Rb3RhH6 (Fm-3m)

Rb3RhH6 was derived from Rb3CoH6 (Fm-3m) by replacing Co by Rh.

VASP relaxed the cell in r2SCAN, with PBE PAW potentials (H, Rb_sv, Rh_pv), a 520 eV cutoff, Gaussian smearing of 0.1 eV. A copy was also relaxed with the hybrid HSE06 (VASP), PBEsol (GPAW) and the machine-learned potential PET-OMat-S.

Computing times, on virtual CPUs of a shared Intel Xeon server
Method | k-points | One run
r2SCAN (VASP) | 7×7×7 | not given
r2SCAN (GPAW) | 7×7×7 | 8.5 min on 8 CPUs
PBEsol (GPAW) | 7×7×7 | 1.8 min on 2 CPUs
LAK (VASP) | 7×7×7 | not given
mBEEF (VASP) | 7×7×7 | not given
HSE06 (VASP) | 6×6×6 | not given
HSEsol (VASP) | 3×3×3 | not given
PET-OMat-S | n/a | under 1 s on 1 CPU
PBEsol+DMFT (w2dynamics) | 10×10×10 | not given
One run is the wall time to compute the 10-atom cell from scratch, at fixed geometry with those k-points, plus any analysis of its bands, orbitals and charges, which differs between methods. HSE06 (VASP) takes its exact exchange from every second k-point along each axis. Semilocal runs correct the energies, forces and stresses of HSEsol (VASP) for a coarse k-mesh, and a single run's time leaves them out. DMFT's k-points and times are for primitive cells, which can have fewer atoms, and one run covers its bands and all the iterations of its loop.

The crystal is cubic (Fm-3m). Its primitive cell in extended XYZ format, in Å:
10
Lattice="-3.0738 1.7746 5.0194 0 -3.5493 5.0194 3.0738 1.7746 5.0194" pbc="T T T"
H -1.178 0.68 6.568
H 1.178 -0.68 8.491
H 0 -1.36 6.568
H 0 1.36 8.491
H 1.178 0.68 6.568
H -1.178 -0.68 8.491
Rh 0 0 7.529
Rb 0 0 0
Rb 0 0 3.765
Rb 0 0 11.294

Property | Method and value
Band gap (eV) | r2SCAN gives 3.40, HSE06 gives 4.56, PBEsol gives 2.97
Formation energy (eV/atom) | r2SCAN gives −0.396, HSE06 gives −0.384, PBEsol gives −0.349, PET-OMat-S gives −0.314
Volume per atom (Å³) | r2SCAN gives 16.43, HSE06 gives 16.58, PBEsol gives 16.02, PET-OMat-S gives 16.96
Bulk modulus (GPa) | r2SCAN gives 25, PBEsol gives 25, PET-OMat-S gives 21
Harmonic-mean electron mass (m_e) | r2SCAN gives 0.551, PBEsol gives 0.529
Shear modulus (GPa) | r2SCAN gives 16, PBEsol gives 15, PET-OMat-S gives 13
Debye temperature from elasticity (K) | r2SCAN gives 267, PBEsol gives 262, PET-OMat-S gives 246

In r2SCAN the gap is direct; the valence edge is mainly Rh d; the conduction edge is mainly Rh d. Dynamical mean-field theory (PBEsol+DMFT in w2dynamics; U = 4.5 eV and J = 0.67 eV on Rh d) describes the paramagnet at 600 K. Such results depend on U and J, and a gap is typically 0.6 eV off. The paramagnet is an insulator, whose states are 56% Rh d just below the gap and 22% just above. It has a gap of about 3.4 eV and no large unscreened d moment.

At 0 K, local-orbital AM05 in the program SIESTA finds no imaginary vibration at the zone centre.